Relaxed structures: Ba4Au2O

In Ba4Au2O, every Ba atom was replaced by Ca or Sr. Each began in the structure of Ba4Au2O, and the atoms and the lattice relaxed within its symmetry.

Ba4Au2O (P21/m), relaxed in PBEsol (VASP):
{"group": "P2_1/m", "cell": {"a": 7.537, "b": 7.653, "c": 8.914, "beta": 106.97}, "sites": [["Au", "2e", 0.2607, 0.75, 0.4381], ["Au", "2e", 0.2836, 0.75, 0.9489], ["Ba", "2e", 0.0602, 0.25, 0.3698], ["Ba", "2e", 0.076, 0.25, 0.9145], ["Ba", "4f", 0.482, 0.0095, 0.2498], ["O", "2e", 0.2557, 0.25, 0.192]]}

Ca4Au2O (P21/m), relaxed in PBEsol (VASP):
{"group": "P2_1/m", "cell": {"a": 6.633, "b": 6.864, "c": 8.188, "beta": 107.69}, "sites": [["Au", "2e", 0.237, 0.75, 0.426], ["Au", "2e", 0.2967, 0.75, 0.96], ["Ca", "2e", 0.0665, 0.25, 0.366], ["Ca", "2e", 0.1029, 0.25, 0.9252], ["Ca", "4f", 0.4903, 0.011, 0.2615], ["O", "2e", 0.2665, 0.25, 0.1986]]}

Sr4Au2O (P21/m), unstable to distortion according to a learned potential, relaxed in r2SCAN (VASP):
{"group": "P2_1/m", "cell": {"a": 7.218, "b": 7.514, "c": 8.614, "beta": 107.07}, "sites": [["Au", "2e", 0.2568, 0.75, 0.4343], ["Au", "2e", 0.2901, 0.75, 0.9542], ["O", "2e", 0.2584, 0.25, 0.1939], ["Sr", "2e", 0.0603, 0.25, 0.369], ["Sr", "2e", 0.0845, 0.25, 0.9164], ["Sr", "4f", 0.4796, 0.0127, 0.2524]]}

Sr4Au2O (P21/m), unstable to distortion according to a learned potential, relaxed in PBEsol (VASP):
{"group": "P2_1/m", "cell": {"a": 7.137, "b": 7.368, "c": 8.528, "beta": 107.17}, "sites": [["Au", "2e", 0.2554, 0.75, 0.4349], ["Au", "2e", 0.2891, 0.75, 0.953], ["O", "2e", 0.2593, 0.25, 0.1938], ["Sr", "2e", 0.0633, 0.25, 0.3705], ["Sr", "2e", 0.0849, 0.25, 0.9158], ["Sr", "4f", 0.4826, 0.0114, 0.2529]]}

Sr4Au2O (P21/m), held on the lattice of Ba4Au2O, relaxed in r2SCAN (VASP):
{"group": "P2_1/m", "cell": {"a": 7.661, "b": 7.912, "c": 9.037, "beta": 106.75}, "sites": [["Au", "2e", 0.2704, 0.75, 0.4372], ["Au", "2e", 0.2941, 0.75, 0.9589], ["O", "2e", 0.252, 0.25, 0.1937], ["Sr", "2e", 0.0486, 0.25, 0.3539], ["Sr", "2e", 0.0804, 0.25, 0.9267], ["Sr", "4f", 0.4635, 0.0184, 0.2478]]}

Sr4Au2O (P21/m), held on the lattice of Ba4Au2O, relaxed in PBEsol (VASP):
{"group": "P2_1/m", "cell": {"a": 7.537, "b": 7.653, "c": 8.914, "beta": 106.97}, "sites": [["Au", "2e", 0.2639, 0.75, 0.4372], ["Au", "2e", 0.2923, 0.75, 0.9556], ["O", "2e", 0.2536, 0.25, 0.1936], ["Sr", "2e", 0.0541, 0.25, 0.3575], ["Sr", "2e", 0.0815, 0.25, 0.925], ["Sr", "4f", 0.4687, 0.0159, 0.249]]}
